Computed properties of Ga4O4SeS (Cmmm)

Ga4O4SeS was derived from Bi2O2Se (I4/mmm) by replacing 50% of the Se by S in an ordered pattern, then replacing Bi by Ga.

ABINIT relaxed the cell in PBE, with PseudoDojo v0.4.1 norm-conserving pseudopotentials, a 45 Ha cutoff and 0.1 eV Gaussian smearing. A copy was also relaxed with the machine-learned potential MACE-MPA-0.

Computing times, on virtual CPUs of a shared server
Method | k-points | One run
PBE (ABINIT) | 6×6×6 | 5.6 min on 16 CPUs
r2SCAN (VASP) | 6×6×6 | not given
MACE-MPA-0 | n/a | under 1 s on 1 CPU
One run is the wall time to compute the 10-atom cell from scratch, at fixed geometry with those k-points, plus any analysis of its bands, orbitals and charges, which differs between methods.

A machine-learned potential finds that this structure, once disturbed, distorts and gains at least 391 meV per atom. The density of states is a broadened average over interpolated bands, and can be 20% or more from the value at the Fermi level itself. The formation energy's elemental references include the S8 molecule.

The crystal is orthorhombic (Cmmm). Its primitive cell in JSON:
{"lattice_angstrom": [[0.0, 0.0, 5.0244], [-2.0593, 4.5836, 0.0], [-3.8418, -4.4805, 0.0]], "species": ["O", "O", "O", "O", "S", "Se", "Ga", "Ga", "Ga", "Ga"], "fractional": [[0.7501, 0.0, 0.5], [0.2499, 0.5, 0.5], [0.7501, 0.5, 0.5], [0.2499, 0.0, 0.5], [0.0, 0.0, 0.0], [0.5, 0.5, 0.0], [0.0, 0.3369, 0.6738], [0.5, 0.838, 0.676], [0.5, 0.162, 0.324], [0.0, 0.6631, 0.3262]]}

Property | Method and value
Formation energy (eV/atom) | PBE gives −0.861, MACE-MPA-0 gives −1.038
Volume per atom (Å³) | PBE gives 13.48, MACE-MPA-0 gives 13.00
Density of states at E_F (states/eV per atom) | PBE gives 0.21

It has no band gap in PBE, and the states at the Fermi level are mainly S p and Se p.

At 0 K, MACE-MPA-0 finds it unstable against strain.